Relaxed structures: SrPbCuO3

In SrPbCuO3 at 2.5 GPa, every Sr atom was replaced by Ca or Ba. Each began in the structure of SrPbCuO3, and the atoms and the lattice relaxed at 2.5 GPa within its symmetry.

CaPbCuO3 (Imm2), at 2.5 GPa, relaxed in PBEsol (VASP):
{"group": "Imm2", "cell": {"a": 3.365, "b": 3.852, "c": 12.326}, "sites": [["Ca", "2b", 0, 0.5, 0.3528], ["Cu", "2b", 0, 0.5, 0.0001], ["O", "2a", 0, 0, 0.99], ["O", "2b", 0, 0.5, 0.1604], ["O", "2b", 0, 0.5, 0.8452], ["Pb", "2b", 0, 0.5, 0.6515]]}

BaPbCuO3 (Imm2), at 2.5 GPa, relaxed in PBEsol (VASP):
{"group": "Imm2", "cell": {"a": 3.579, "b": 4.022, "c": 12.961}, "sites": [["Ba", "2b", 0, 0.5, 0.3482], ["Cu", "2b", 0, 0.5, 0.0015], ["O", "2a", 0, 0, 0.0064], ["O", "2b", 0, 0.5, 0.1467], ["O", "2b", 0, 0.5, 0.8555], ["Pb", "2b", 0, 0.5, 0.6417]]}
